Relaxed structures: GaAlN2

Biaxial strain was applied to GaAlN2 in the (0001) plane. Positive strain is tensile. Indices refer to the conventional cell of the ordered crystal (P3m1). On the cubic axes of the simpler crystal in which Al and Ga aren't told apart, (0001) is of the type {111}. The atoms and the rest of the lattice relaxed, so that the only stress is the imposed one.

GaAlN2 (P3m1), +1.2% biaxial strain in the (0001) plane, relaxed in PBE (Quantum ESPRESSO):
{"group": "P3m1", "cell": {"a": 3.204, "c": 15.442}, "sites": [["Al", "1b", "1/3", "2/3", 0.3305], ["Al", "1b", "1/3", "2/3", 0.834], ["Al", "1c", "2/3", "1/3", 0.1676], ["Ga", "1a", 0, 0, 0.001], ["Ga", "1a", 0, 0, 0.497], ["Ga", "1c", "2/3", "1/3", 0.6676], ["N", "1a", 0, 0, 0.1293], ["N", "1a", 0, 0, 0.6246], ["N", "1b", "1/3", "2/3", 0.4536], ["N", "1b", "1/3", "2/3", 0.9572], ["N", "1c", "2/3", "1/3", 0.2915], ["N", "1c", "2/3", "1/3", 0.7961]]}

GaAlN2 (P3m1), +2.4% biaxial strain in the (0001) plane, relaxed in PBE (Quantum ESPRESSO):
{"group": "P3m1", "cell": {"a": 3.242, "c": 15.376}, "sites": [["Al", "1b", "1/3", "2/3", 0.3303], ["Al", "1b", "1/3", "2/3", 0.8338], ["Al", "1c", "2/3", "1/3", 0.1674], ["Ga", "1a", 0, 0, 0.0006], ["Ga", "1a", 0, 0, 0.4966], ["Ga", "1c", "2/3", "1/3", 0.6671], ["N", "1a", 0, 0, 0.1297], ["N", "1a", 0, 0, 0.6248], ["N", "1b", "1/3", "2/3", 0.454], ["N", "1b", "1/3", "2/3", 0.9575], ["N", "1c", "2/3", "1/3", 0.2918], ["N", "1c", "2/3", "1/3", 0.7964]]}

GaAlN2 (P3m1), +3.6% biaxial strain in the (0001) plane, relaxed in PBE (Quantum ESPRESSO):
{"group": "P3m1", "cell": {"a": 3.28, "c": 15.308}, "sites": [["Al", "1b", "1/3", "2/3", 0.3301], ["Al", "1b", "1/3", "2/3", 0.8335], ["Al", "1c", "2/3", "1/3", 0.1672], ["Ga", "1a", 0, 0, 0.0002], ["Ga", "1a", 0, 0, 0.4964], ["Ga", "1c", "2/3", "1/3", 0.6668], ["N", "1a", 0, 0, 0.1299], ["N", "1a", 0, 0, 0.6252], ["N", "1b", "1/3", "2/3", 0.4544], ["N", "1b", "1/3", "2/3", 0.9578], ["N", "1c", "2/3", "1/3", 0.2921], ["N", "1c", "2/3", "1/3", 0.7966]]}

GaAlN2 (P3m1), +3.6% biaxial strain in the (0001) plane, other dimensions held, relaxed in PBE (Quantum ESPRESSO):
{"group": "P3m1", "cell": {"a": 3.28, "c": 15.514}, "sites": [["Al", "1b", "1/3", "2/3", 0.3304], ["Al", "1b", "1/3", "2/3", 0.8339], ["Al", "1c", "2/3", "1/3", 0.1674], ["Ga", "1a", 0, 0, 0.0006], ["Ga", "1a", 0, 0, 0.4967], ["Ga", "1c", "2/3", "1/3", 0.6672], ["N", "1a", 0, 0, 0.1296], ["N", "1a", 0, 0, 0.6249], ["N", "1b", "1/3", "2/3", 0.4539], ["N", "1b", "1/3", "2/3", 0.9575], ["N", "1c", "2/3", "1/3", 0.2917], ["N", "1c", "2/3", "1/3", 0.7964]]}
